Computed properties of EuPtAlZn2 (Imm2)

EuPtAlZn2 was modelled from EuPtGa3 (I4mm; itself made from CaPtGa3 by substitution) by replacing 33.3% of the Ga by Al in an ordered pattern, then replacing Ga by Zn.

Structure relaxed by PBEsol in a DFT program. Also run on that structure: r2SCAN. Relaxed separately: the machine-learned potential MACE-MPA-0.

Computing times, on virtual CPUs of a shared Intel Xeon (Granite Rapids) server
Method | k-points | One run
PBEsol | 11×11×11 | 1.7 min on 16 CPUs
r2SCAN | 11×11×11 | 5.9 min on 4 CPUs
MACE-MPA-0 | n/a | under 1 s on 1 CPU
One run is the wall time to compute the 5-atom cell from scratch, at fixed geometry with those k-points, plus any analysis of its bands, orbitals and charges, which differs between methods.

The density of states is a broadened average over interpolated bands, and can be 20% or more from the value at the Fermi level itself. PBEsol: Without U the 4f levels lie too near the Fermi level. r2SCAN: Without U the 4f levels lie too near the Fermi level. Bulk EuPtAlZn2 was computed with parallel spins. At its relaxed geometry under PBEsol, the lower of two antiparallel starts ends within 15 meV per magnetic atom, so the true order is left open.

{"space_group": "Imm2 (No. 44)", "abc_angstrom": [4.008, 4.202, 11.131], "angles": [90, 90, 90], "sites": [["Al", "2b", 0.5, 0, 0.2527], ["Zn", "2b", 0, 0.5, 0.2515], ["Zn", "2a", 0, 0, 0.6107], ["Eu", "2a", 0, 0, 0.0001], ["Pt", "2a", 0, 0, 0.385]]}

Property | PBEsol | MACE-MPA-0 | r2SCAN
Formation energy (eV/atom) | −0.597 | −0.597 | n/a
Spin moment per atom (μB) | 1.37 | n/a | 1.40
Volume per atom (Å³) | 18.75 | 19.72 | n/a
Bulk modulus (GPa) | n/a | 65 | n/a
Density of states at E_F (states/eV per atom) | 0.72 | n/a | 0.63

It has no band gap in PBEsol, and the states at the Fermi level are mainly Eu f.

At 0 K, MACE-MPA-0 finds no imaginary vibration in a supercell of 40 atoms.